Relaxed structures: BSeS

In BSeS, every B atom was replaced by Ga or In. Each began in the structure of BSeS, and the atoms and the lattice relaxed within its symmetry.

BSeS (P-1), relaxed in r2SCAN+D3(BJ) (our DFT code):
{"group": "P-1", "cell": {"a": 4.125, "b": 5.692, "c": 6.272, "alpha": 87.71, "beta": 78.5, "gamma": 71.2}, "sites": [["B", "2i", 0.1334, 0.0649, 0.35], ["S", "2i", 0.1327, 0.7489, 0.4075], ["Se", "2i", 0.3612, 0.192, 0.0973]]}

BSeS (P-1), relaxed in vdW-DF2 (VASP):
{"group": "P-1", "cell": {"a": 4.314, "b": 5.856, "c": 6.544, "alpha": 86.57, "beta": 76.87, "gamma": 69.85}, "sites": [["B", "2i", 0.1304, 0.0656, 0.3497], ["S", "2i", 0.1402, 0.7532, 0.4124], ["Se", "2i", 0.3489, 0.1954, 0.0992]]}

GaSeS (P-1), relaxed in rVV10 (our DFT code):
{"group": "P-1", "cell": {"a": 3.872, "b": 5.769, "c": 6.834, "alpha": 81.81, "beta": 89.79, "gamma": 71.78}, "sites": [["Ga", "2i", 0.0542, 0.8863, 0.3165], ["S", "2i", 0.1221, 0.7078, 0.6381], ["Se", "2i", 0.3982, 0.2134, 0.8999]]}

GaSeS (P-1), relaxed in LDA (CP2K):
{"group": "P-1", "cell": {"a": 3.755, "b": 5.467, "c": 6.647, "alpha": 79.61, "beta": 88.99, "gamma": 76.51}, "sites": [["Ga", "2i", 0.0513, 0.8806, 0.3177], ["S", "2i", 0.047, 0.7058, 0.6478], ["Se", "2i", 0.4082, 0.2199, 0.8962]]}

InSeS (C2/m), relaxed in rVV10 (our DFT code):
{"group": "C2/m", "cell": {"a": 13.811, "b": 3.935, "c": 5.428, "beta": 95.26}, "sites": [["In", "4i", 0.1723, 0, 0.229], ["S", "4i", 0.1968, 0, 0.7368], ["Se", "4i", 0.0255, 0.5, 0.2194]]}

InSeS (C2/m), relaxed in vdW-DF2 (VASP):
{"group": "C2/m", "cell": {"a": 14.3, "b": 4.028, "c": 5.59, "beta": 96.04}, "sites": [["In", "4i", 0.1739, 0, 0.2246], ["S", "4i", 0.1987, 0, 0.7354], ["Se", "4i", 0.0284, 0.5, 0.215]]}

InSeS (C2/m), relaxed in HSE06+D3 (VASP):
{"group": "C2/m", "cell": {"a": 13.707, "b": 3.841, "c": 5.317, "beta": 96.09}, "sites": [["In", "4i", 0.1729, 0, 0.2236], ["S", "4i", 0.1978, 0, 0.7346], ["Se", "4i", 0.0286, 0.5, 0.2164]]}

InSeS (C2/m), relaxed in LDA (CP2K):
{"group": "C2/m", "cell": {"a": 13.382, "b": 3.829, "c": 5.26, "beta": 94.72}, "sites": [["In", "4i", 0.1713, 0, 0.2314], ["S", "4i", 0.1964, 0, 0.7379], ["Se", "4i", 0.0242, 0.5, 0.2231]]}
